Relaxed structures: MnF2

In MnF2, every F atom was replaced by H, Cl or Br. Each began in the structure of MnF2, and the atoms and the lattice relaxed within its symmetry.

MnF2 (P4/nbm), spin-polarized, unstable to distortion according to a learned potential, relaxed in PBEsol (our DFT code):
{"group": "P4/nbm", "origin": 2, "cell": {"a": 5.174, "c": 5.168}, "sites": [["F", "8m", 0.0336, 0.5336, 0.7435], ["Mn", "2b", 0.25, 0.25, 0.5], ["Mn", "2c", 0.25, 0.75, 0]]}

MnF2 (P4/nbm), spin-polarized, unstable to distortion according to a learned potential, relaxed in r2SCAN (VASP):
{"group": "P4/nbm", "origin": 2, "cell": {"a": 5.171, "c": 5.174}, "sites": [["F", "8m", 0.0215, 0.5215, 0.7473], ["Mn", "2b", 0.25, 0.25, 0.5], ["Mn", "2c", 0.25, 0.75, 0]]}

MnH2 (I4/mmm), spin-polarized, not the ground state, relaxed in PBEsol (our DFT code):
{"group": "I4/mmm", "cell": {"a": 2.9, "c": 4.038}, "sites": [["H", "4d", 0, 0.5, 0.25], ["Mn", "2a", 0, 0, 0]]}

MnH2 (I4/mmm), spin-polarized, not the ground state, relaxed in r2SCAN (VASP):
{"group": "I4/mmm", "cell": {"a": 3.107, "c": 4.389}, "sites": [["H", "4d", 0, 0.5, 0.25], ["Mn", "2a", 0, 0, 0]]}

MnCl2 (P4/nbm), spin-polarized, unstable to distortion according to a learned potential, relaxed in PBEsol (our DFT code):
{"group": "P4/nbm", "origin": 2, "cell": {"a": 6.336, "c": 6.107}, "sites": [["Cl", "8m", 0.059, 0.559, 0.7348], ["Mn", "2b", 0.25, 0.25, 0.5], ["Mn", "2c", 0.25, 0.75, 0]]}

MnCl2 (P4/nbm), spin-polarized, unstable to distortion according to a learned potential, relaxed in r2SCAN (VASP):
{"group": "P4/nbm", "origin": 2, "cell": {"a": 6.456, "c": 6.212}, "sites": [["Cl", "8m", 0.0585, 0.5585, 0.7355], ["Mn", "2b", 0.25, 0.25, 0.5], ["Mn", "2c", 0.25, 0.75, 0]]}

MnBr2 (P4/nbm), spin-polarized, unstable to distortion according to a learned potential, relaxed in PBEsol (our DFT code):
{"group": "P4/nbm", "origin": 2, "cell": {"a": 6.747, "c": 6.462}, "sites": [["Br", "8m", 0.0598, 0.5598, 0.7344], ["Mn", "2b", 0.25, 0.25, 0.5], ["Mn", "2c", 0.25, 0.75, 0]]}

MnBr2 (P4/nbm), spin-polarized, unstable to distortion according to a learned potential, relaxed in r2SCAN (VASP):
{"group": "P4/nbm", "origin": 2, "cell": {"a": 6.899, "c": 6.581}, "sites": [["Br", "8m", 0.0602, 0.5602, 0.7351], ["Mn", "2b", 0.25, 0.25, 0.5], ["Mn", "2c", 0.25, 0.75, 0]]}
